Relaxed structures: YNi2GeAs

In YNi2GeAs, a fraction x of the As atoms was replaced by Sb. Every composition used one cell of 10 atoms with 2 of these sites, and the atoms and the lattice relaxed.

YNi2GeAs (Fmm2), relaxed in PBEsol (our DFT code):
{"group": "Fmm2", "cell": {"a": 5.626, "b": 5.63, "c": 9.801}, "sites": [["As", "4a", 0, 0, 0.6238], ["Ge", "4a", 0, 0, 0.3684], ["Ni", "8b", 0.25, 0.25, 0.2469], ["Y", "4a", 0, 0, 0.9972]]}

YNi2GeAs (Fmm2), relaxed in r2SCAN (our DFT code):
{"group": "Fmm2", "cell": {"a": 5.666, "b": 5.677, "c": 9.845}, "sites": [["As", "4a", 0, 0, 0.6242], ["Ge", "4a", 0, 0, 0.3674], ["Ni", "8b", 0.25, 0.25, 0.2474], ["Y", "4a", 0, 0, 0.9967]]}

YNi2GeAs (Fmm2), relaxed in LDA (CP2K):
{"group": "Fmm2", "cell": {"a": 5.553, "b": 5.554, "c": 9.723}, "sites": [["As", "4a", 0, 0, 0.3778], ["Ge", "4a", 0, 0, 0.6313], ["Ni", "8b", 0.25, 0.25, 0.2527], ["Y", "4a", 0, 0, 0.0021]]}

Y2Ni4Ge2SbAs (Amm2), relaxed in r2SCAN (our DFT code):
{"group": "Amm2", "cell": {"a": 5.856, "b": 5.82, "c": 9.843}, "sites": [["As", "2a", 0, 0, 0.3823], ["Ge", "2a", 0, 0, 0.6385], ["Ge", "2b", 0.5, 0, 0.1412], ["Ni", "8f", 0.2298, 0.2313, 0.2483], ["Sb", "2b", 0.5, 0, 0.8652], ["Y", "2a", 0, 0, 0.0058], ["Y", "2b", 0.5, 0, 0.5076]]}

Y2Ni4Ge2SbAs (Amm2), relaxed in MS-B86bl (VASP):
{"group": "Amm2", "cell": {"a": 5.894, "b": 5.835, "c": 9.762}, "sites": [["As", "2a", 0, 0, 0.3826], ["Ge", "2a", 0, 0, 0.6413], ["Ge", "2b", 0.5, 0, 0.1424], ["Ni", "8f", 0.2292, 0.2306, 0.2487], ["Sb", "2b", 0.5, 0, 0.8621], ["Y", "2a", 0, 0, 0.0045], ["Y", "2b", 0.5, 0, 0.5059]]}

Y2Ni4Ge2SbAs (Amm2), relaxed in HSE06 (our DFT code):
{"group": "Amm2", "cell": {"a": 5.884, "b": 5.831, "c": 9.721}, "sites": [["As", "2a", 0, 0, 0.3813], ["Ge", "2a", 0, 0, 0.639], ["Ge", "2b", 0.5, 0, 0.1428], ["Ni", "8f", 0.2298, 0.2319, 0.249], ["Sb", "2b", 0.5, 0, 0.8636], ["Y", "2a", 0, 0, 0.0053], ["Y", "2b", 0.5, 0, 0.5055]]}

Y2Ni4Ge2SbAs (Amm2), relaxed in LDA (CP2K):
{"group": "Amm2", "cell": {"a": 5.695, "b": 5.714, "c": 9.766}, "sites": [["As", "2a", 0, 0, 0.3857], ["Ge", "2a", 0, 0, 0.6381], ["Ge", "2b", 0.5, 0, 0.1378], ["Ni", "8f", 0.231, 0.2302, 0.2481], ["Sb", "2b", 0.5, 0, 0.8682], ["Y", "2a", 0, 0, 0.0053], ["Y", "2b", 0.5, 0, 0.5059]]}

YNi2GeSb (Fmm2), relaxed in PBEsol (our DFT code):
{"group": "Fmm2", "cell": {"a": 5.799, "b": 5.81, "c": 10.239}, "sites": [["Ge", "4a", 0, 0, 0.3614], ["Ni", "8b", 0.25, 0.25, 0.257], ["Sb", "4a", 0, 0, 0.622], ["Y", "4a", 0, 0, 0.9858]]}

YNi2GeSb (started in Fmm2), relaxed in LDA (CP2K):
{"group": "I4mm", "cell": {"a": 4.05, "c": 10.176}, "sites": [["Ge", "2a", 0, 0, 0.6385], ["Ni", "4b", 0, 0.5, 0.2421], ["Sb", "2a", 0, 0, 0.3798], ["Y", "2a", 0, 0, 0.0144]]}
